Relaxed structures: AlB2N2Sb

In AlB2N2Sb, every Al atom was replaced by Ga or In. Each began in the structure of AlB2N2Sb, and the atoms and the lattice relaxed within its symmetry.

InB2N2Sb (Cm), unstable to distortion according to a learned potential, relaxed in rVV10:
{"group": "Cm", "cell": {"a": 7.202, "b": 7.598, "c": 5.054, "beta": 115.2}, "sites": [["B", "2a", 0.0666, 0.5, 0.2649], ["B", "2a", 0.4801, 0, 0.697], ["In", "2a", 0.0971, 0, 0.1365], ["N", "2a", 0.009, 0.5, 0.9666], ["N", "2a", 0.4321, 0, 0.4054], ["Sb", "2a", 0.4151, 0.5, 0.5296]]}

GaB2N2Sb (Cm), held on the lattice of AlB2N2Sb, relaxed in rVV10:
{"group": "Cm", "cell": {"a": 5.586, "b": 7.737, "c": 5.051, "beta": 116.87}, "sites": [["B", "2a", 0.087, 0.5, 0.3314], ["B", "2a", 0.4127, 0, 0.7438], ["Ga", "2a", 0.0001, 0, 0.8987], ["N", "2a", 0.1008, 0.5, 0.6272], ["N", "2a", 0.3994, 0, 0.0256], ["Sb", "2a", 0.4999, 0.5, 0.3732]]}
